Relaxed structures: PtCoO2

The amount of Ag in PtCoO2 was varied, by putting it in place of one Pt atom in cells of 28 and 16 atoms. In each cell the atoms and the lattice relaxed.

PtCoO2 (R-3m), relaxed in BEEF-vdW (VASP):
{"group": "R-3m", "cell": {"a": 2.877, "c": 18.007}, "sites": [["Co", "3a", 0, 0, 0], ["O", "6c", 0, 0, 0.3877], ["Pt", "3b", 0, 0, 0.5]]}

PtCoO2 (R-3m), relaxed in AM05 (SIESTA):
{"group": "R-3m", "cell": {"a": 2.802, "c": 17.757}, "sites": [["Co", "3a", 0, 0, 0], ["O", "6c", 0, 0, 0.3881], ["Pt", "3b", 0, 0, 0.5]]}

Ag substituting for Pt in PtCoO2 (R-3m), 14.3% Ag, relaxed in r2SCAN (our DFT code):
{"group": "R-3", "cell": {"a": 7.478, "c": 17.913}, "sites": [["Ag", "3b", 0, 0, 0.5], ["Co", "3a", 0, 0, 0], ["Co", "18f", 0.0477, 0.2379, 0.6678], ["O", "6c", 0, 0, 0.3828], ["O", "18f", 0.0476, 0.2398, 0.2783], ["O", "18f", 0.0486, 0.2385, 0.0543], ["Pt", "18f", 0.0442, 0.2373, 0.1664]]}

Ag substituting for Pt in PtCoO2 (R-3m), 14.3% Ag, relaxed in PBEsol (our DFT code):
{"group": "R-3", "cell": {"a": 7.445, "c": 17.814}, "sites": [["Ag", "3a", 0, 0, 0], ["Co", "3b", 0, 0, 0.5], ["Co", "18f", 0.0477, 0.8096, 0.1678], ["O", "6c", 0, 0, 0.1173], ["O", "18f", 0.0477, 0.808, 0.7782], ["O", "18f", 0.0489, 0.8103, 0.5544], ["Pt", "18f", 0.0452, 0.8079, 0.6664]]}

Ag substituting for Pt in PtCoO2 (R-3m), 14.3% Ag, relaxed in BEEF-vdW (VASP):
{"group": "R-3", "cell": {"a": 7.625, "c": 18.131}, "sites": [["Ag", "3b", 0, 0, 0.5], ["Co", "3a", 0, 0, 0], ["Co", "18f", 0.0478, 0.2377, 0.668], ["O", "6c", 0, 0, 0.3821], ["O", "18f", 0.0478, 0.24, 0.2781], ["O", "18f", 0.0488, 0.2386, 0.0543], ["Pt", "18f", 0.0447, 0.2372, 0.1663]]}

Ag substituting for Pt in PtCoO2 (R-3m), 14.3% Ag, relaxed in r2SCAN+rVV10 (our DFT code):
{"group": "R-3", "cell": {"a": 7.447, "c": 17.884}, "sites": [["Ag", "3a", 0, 0, 0], ["Co", "3b", 0, 0, 0.5], ["Co", "18f", 0.0477, 0.8097, 0.1678], ["O", "6c", 0, 0, 0.117], ["O", "18f", 0.0476, 0.8078, 0.7782], ["O", "18f", 0.0488, 0.8102, 0.5544], ["Pt", "18f", 0.0445, 0.807, 0.6664]]}

Ag substituting for Pt in PtCoO2 (R-3m), 14.3% Ag, relaxed in HSE06 (our DFT code):
{"group": "R-3", "cell": {"a": 7.476, "c": 17.809}, "sites": [["Ag", "3b", 0, 0, 0.5], ["Co", "3a", 0, 0, 0], ["Co", "18f", 0.0477, 0.2379, 0.6678], ["O", "6c", 0, 0, 0.3827], ["O", "18f", 0.0474, 0.2396, 0.2785], ["O", "18f", 0.0482, 0.2382, 0.0541], ["Pt", "18f", 0.0431, 0.2367, 0.1664]]}

Ag substituting for Pt in PtCoO2 (R-3m), 14.3% Ag, relaxed in AM05 (SIESTA):
{"group": "R-3", "cell": {"a": 7.427, "c": 17.87}, "sites": [["Ag", "3a", 0, 0, 0], ["Co", "3b", 0, 0, 0.5], ["Co", "18f", 0.0477, 0.8095, 0.1679], ["O", "6c", 0, 0, 0.1177], ["O", "18f", 0.0478, 0.8078, 0.7777], ["O", "18f", 0.0492, 0.8106, 0.5547], ["Pt", "18f", 0.0453, 0.808, 0.6664]]}

Ag substituting for Pt in PtCoO2 (R-3m), 25% Ag, relaxed in r2SCAN (our DFT code):
{"group": "R-3m", "cell": {"a": 5.661, "c": 17.991}, "sites": [["Ag", "3b", 0, 0, 0.5], ["Co", "3a", 0, 0, 0], ["Co", "9e", 0, 0.5, 0], ["O", "6c", 0, 0, 0.3833], ["O", "18h", 0.0014, 0.5007, 0.6119], ["Pt", "9d", 0, 0.5, 0.5]]}

Ag substituting for Pt in PtCoO2 (R-3m), 25% Ag, relaxed in PBEsol (our DFT code):
{"group": "R-3m", "cell": {"a": 5.637, "c": 17.888}, "sites": [["Ag", "3b", 0, 0, 0.5], ["Co", "3a", 0, 0, 0], ["Co", "9e", 0, 0.5, 0], ["O", "6c", 0, 0, 0.383], ["O", "18h", 0.0015, 0.5008, 0.6117], ["Pt", "9d", 0, 0.5, 0.5]]}

Ag substituting for Pt in PtCoO2 (R-3m), 25% Ag, relaxed in BEEF-vdW (VASP):
{"group": "R-3m", "cell": {"a": 5.774, "c": 18.215}, "sites": [["Ag", "3a", 0, 0, 0], ["Co", "3b", 0, 0, 0.5], ["Co", "9d", 0, 0.5, 0.5], ["O", "6c", 0, 0, 0.1175], ["O", "18h", 0.0017, 0.5008, 0.1117], ["Pt", "9e", 0, 0.5, 0]]}

Ag substituting for Pt in PtCoO2 (R-3m), 25% Ag, relaxed in r2SCAN+rVV10 (our DFT code):
{"group": "R-3m", "cell": {"a": 5.637, "c": 17.962}, "sites": [["Ag", "3a", 0, 0, 0], ["Co", "3b", 0, 0, 0.5], ["Co", "9d", 0, 0.5, 0.5], ["O", "6c", 0, 0, 0.1165], ["O", "18h", 0.0013, 0.5007, 0.1118], ["Pt", "9e", 0, 0.5, 0]]}

Ag substituting for Pt in PtCoO2 (R-3m), 25% Ag, relaxed in HSE06 (our DFT code):
{"group": "R-3m", "cell": {"a": 5.662, "c": 17.879}, "sites": [["Ag", "3a", 0, 0, 0], ["Co", "3b", 0, 0, 0.5], ["Co", "9d", 0, 0.5, 0.5], ["O", "6c", 0, 0, 0.1166], ["O", "18h", 0.0015, 0.5008, 0.1121], ["Pt", "9e", 0, 0.5, 0]]}

Ag substituting for Pt in PtCoO2 (R-3m), 25% Ag, relaxed in AM05 (SIESTA):
{"group": "R-3m", "cell": {"a": 5.626, "c": 17.955}, "sites": [["Ag", "3a", 0, 0, 0], ["Co", "3b", 0, 0, 0.5], ["Co", "9d", 0, 0.5, 0.5], ["O", "6c", 0, 0, 0.1173], ["O", "18h", 0.0018, 0.5009, 0.1113], ["Pt", "9e", 0, 0.5, 0]]}
